Monoclinic FeTaTeSe2 from first principles

This crystal was derived from FeTaTe3 (P21/m) by replacing 66.7% of the Te by Se in an ordered pattern.

We optimised the atoms and lattice with plane-wave r2SCAN+D3(BJ) in our DFT code, keeping the symmetry. For comparison we relaxed it with the hybrid HSE06+D3(BJ) (our DFT code).

Computing times, on virtual CPUs of a shared AMD EPYC server
Method | k-points | One run
r2SCAN+D3(BJ) (our DFT code) | 4×8×3 | 2.4 min on 2 CPUs
r2SCAN+D3(BJ)+SOC (VASP) | 4×8×3 | not given
MS-B86bl (VASP) | 4×8×3 | not given
r2SCAN (VASP) | 4×8×3 | not given
HSE12 (our DFT code) | 3×5×2 | 6 min on 2 CPUs
HSE06+D3(BJ) (our DFT code) | 4×8×3 | 4.5 min on 8 CPUs
PBEsol+DMFT (w2dynamics) | 10×6×4 | not given
One run is the wall time to compute the 10-atom cell from scratch, at fixed geometry with those k-points, plus any analysis of its bands, orbitals and charges, which differs between methods. DMFT's k-points and times are for primitive cells, which can have fewer atoms, and one run covers its bands and all the iterations of its loop.

r2SCAN+D3(BJ) tends to overstate a metal's moments. HSE06+D3(BJ) (our DFT code): In tests on layered crystals, this functional made a layer's own lattice about 1% too small, and put the layers about 3% too close. HSE06+D3(BJ) tends to make a metal's bands too wide and its moments too large, so a GGA is often nearer to measurement. Bulk FeTaTeSe2 was computed with parallel spins. At its relaxed geometry under rVV10, the lower of two antiparallel starts ends about 15 meV per magnetic atom lower, so the moment, gap and stability given are not the ground state's. That test may not hold for r2SCAN+D3(BJ), which finds much larger moments.

The crystal is monoclinic (Pm). Its primitive cell in extended XYZ format, in Å:
10
Lattice="7.1234 0 -0.3069 0 3.571 0 -3.6557 0 9.4602" pbc="T T T"
Fe -1.151 2.678 3.809
Fe 4.526 0.893 5.29
Se -1.071 2.678 6.283
Se 4.468 0.893 2.787
Se 1.058 2.678 2.995
Se 5.708 2.678 -0.133
Te 2.154 0.893 6.139
Te 1.81 0.893 -0.062
Ta 3.894 2.678 7.383
Ta -0.402 0.893 1.816

At 0 K, r2SCAN+D3(BJ) finds no imaginary vibration at the zone centre. Its r2SCAN+D3(BJ) energy of mixing from FeTaTe3 and FeTaSe3 in the P21/m structure is +5 meV/atom.

Property | Method and value
Formation energy (eV/atom) | r2SCAN+D3(BJ) gives −0.542, HSE06+D3(BJ) gives −0.586
Spin moment per atom (μB) | r2SCAN+D3(BJ) gives 0.59, HSE06+D3(BJ) gives 0.59
Volume per atom (Å³) | r2SCAN+D3(BJ) gives 23.66, HSE06+D3(BJ) gives 22.13

It has no band gap in r2SCAN+D3(BJ). It has none in HSE06+D3(BJ) either. rVV10 in our DFT code disagrees on the spin moment per atom, giving 0.35 μB. Dynamical mean-field theory (PBEsol+DMFT in w2dynamics; U = 6.6 eV and J = 0.82 eV on Fe d; a static U of 3 eV on Se p and 2 eV on Te p) describes the paramagnet at 600 K. Such results depend on U and J, and some true Mott insulators stay metals. The paramagnet is a bad metal, in which d electrons of Fe scatter too strongly to form quasiparticles, so it has no mass enhancement. It has unscreened d moments of up to 2.5 μB.